Relaxed structures: VSe2

The amount of As in a sheet of VSe2 was varied, by putting it in place of one Se atom in cells of 36, 21 and 12 atoms. In each cell the atoms and the in-plane lattice relaxed.

As substituting for Se in a sheet of VSe2, 4.17% As, spin-polarized, relaxed in PBE (GPAW):
36
Lattice="10.0172 -5.7834 0 0 11.5668 0 0 0 16.2054" pbc="T T F"
Se 6.668 -3.849 6.525
Se 10.005 -3.849 6.503
Se 5.004 -0.961 6.523
Se 8.337 -0.958 6.525
Se 3.351 1.935 6.503
Se 6.688 1.934 6.525
Se 1.67 4.814 6.523
Se 5.019 4.825 6.525
Se 8.353 4.822 6.523
Se 0.001 7.699 6.525
Se 3.338 7.699 6.525
Se 1.67 10.589 6.503
V 8.326 -2.879 8.109
V 0.023 0.013 8.068
V 3.316 0.013 8.068
V 6.671 0.013 8.111
V 10.01 -0.012 8.111
V 1.67 2.865 8.068
V 5.031 2.904 8.109
V 8.362 2.891 8.111
V 3.347 5.771 8.111
V 6.685 5.796 8.111
V 1.67 8.65 8.109
V 4.994 8.675 8.111
Se 8.384 -4.814 9.681
Se 3.316 -1.899 9.681
Se 6.668 -1.922 9.69
As 1.67 0.964 9.723
Se 4.972 0.969 9.681
Se 8.348 0.964 9.696
Se 0.014 3.822 9.681
Se 3.325 3.822 9.681
Se 6.688 3.862 9.69
Se 1.67 6.735 9.69
Se 5.009 6.747 9.696
Se 0.023 9.668 9.681

As substituting for Se in a sheet of VSe2, 7.14% As, spin-polarized, relaxed in PBE (GPAW):
21
Lattice="-1.6696 8.6757 0 -6.6786 -5.7838 0 0 0 16.2054" pbc="T T F"
Se -6.694 -3.857 6.512
Se -5.005 -0.976 6.52
Se -1.662 -0.955 6.52
Se -6.67 1.915 6.512
Se -3.351 1.93 6.52
Se -5.002 4.834 6.512
Se -1.67 4.82 6.527
V -5.024 -2.924 8.079
V -6.666 -0.033 8.11
V -3.339 0 8.113
V -8.313 2.895 8.079
V -5.029 2.921 8.079
V -1.704 2.898 8.11
V -3.317 5.811 8.11
Se -6.674 -1.962 9.69
Se -3.353 -1.947 9.681
Se -5.019 0.985 9.681
Se -1.646 0.962 9.681
As -6.679 3.856 9.736
Se -3.371 3.869 9.69
Se -1.643 6.769 9.69

As substituting for Se in a sheet of VSe2, 12.5% As, spin-polarized, relaxed in PBE (GPAW):
12
Lattice="6.654 0 0 -3.327 5.7625 0 0 0 16.2054" pbc="T T F"
Se -0.002 1.922 6.509
Se 3.329 1.922 6.509
Se -1.663 4.799 6.509
Se 1.663 4.802 6.519
V 0.02 0.011 8.084
V 3.307 0.011 8.084
V -1.663 2.881 8.119
V 1.663 2.859 8.084
As 1.663 0.96 9.746
Se 4.99 0.959 9.69
Se 0.001 3.842 9.69
Se 3.326 3.842 9.69
